Hexagonal HfVSe2Te2 from first principles

This crystal was built from TiMoSe2Te2 (P-6m2; itself made from MoTe2 by substitution) by replacing Ti by Hf, then replacing Mo by V.

How was it computed?
Our DFT code relaxed the cell in rVV10, with our DFT code's soft PAW datasets, plane waves to 420 eV, Gaussian smearing of 0.1 eV. That geometry also served for the hybrid HSE06 (our DFT code).

Computing times, on virtual CPUs of a shared AMD EPYC server
Method | k-points | One run
rVV10 (our DFT code) | 11×11×3 | 76 s on 1 CPU
r2SCAN+rVV10 (VASP) | 11×11×3 | not given
HSE06 (our DFT code) | 10×10×3 | 77 s on 12 CPUs
PBEsol+DMFT (w2dynamics) | 12×12×4 | not given
One run is the wall time to compute the 6-atom cell from scratch, at fixed geometry with those k-points, plus any analysis of its bands, orbitals and charges, which differs between methods. DMFT's k-points and times are for primitive cells, which can have fewer atoms, and one run covers its bands and all the iterations of its loop.

HSE06 tends to make a metal's bands too wide and its moments too large, so a GGA is often nearer to measurement. The density of states is a broadened average over interpolated bands, and can be 20% or more from the value at the Fermi level itself. Bulk HfVSe2Te2 was computed with parallel spins. At its relaxed geometry under rVV10, the lower of two antiparallel starts ends within 15 meV per magnetic atom, so the true order is left open. The geometry comes from the rVV10 functional, which tends to make lattice constants too large, by up to about 3%.

What does the calculation predict?
Property | Method and value
Formation energy (eV/atom) | rVV10 gives −0.519
Spin moment per atom (μB) | rVV10 gives 0.19, HSE06 gives 0.20
Volume per atom (Å³) | rVV10 gives 25.85
Density of states at E_F (states/eV per atom) | rVV10 gives 0.53, HSE06 gives 0.29

It has no band gap in rVV10, and the states at the Fermi level are mainly Te p, V d and Hf d. It has none in HSE06 either. r2SCAN+rVV10 in the program VASP disagrees on the formation energy, giving −0.712 eV/atom. The hybrid HSE12s in our DFT code has no result, as its electronic state failed the program's own checks. Dynamical mean-field theory (PBEsol+DMFT in w2dynamics; U = 4.9 eV and J = 0.64 eV on V d; a static U of 3 eV on Se p and 2 eV on Te p) describes the paramagnet at 600 K. Such results depend on U and J, and some true Mott insulators stay metals. The paramagnet is a metal whose quasiparticles are damped, so its mass enhancement is rough. It has a mass enhancement of 1.7 and unscreened d moments of up to 1.0 μB.

What is known of its stability?
At 0 K, rVV10 finds it unstable against strain.

Where are the atoms?
data_HfVSe2Te2
_symmetry_space_group_name_H-M 'P-6m2'
_symmetry_Int_Tables_number 187
_cell_length_a 3.647
_cell_length_b 3.647
_cell_length_c 13.469
_cell_angle_alpha 90
_cell_angle_beta 90
_cell_angle_gamma 120
loop_
_atom_site_label
_atom_site_fract_x
_atom_site_fract_y
_atom_site_fract_z
Hf1 0 0 0.5
Se1 0 0 0.1142
V1 0.6667 0.3333 0
Te1 0.6667 0.3333 0.353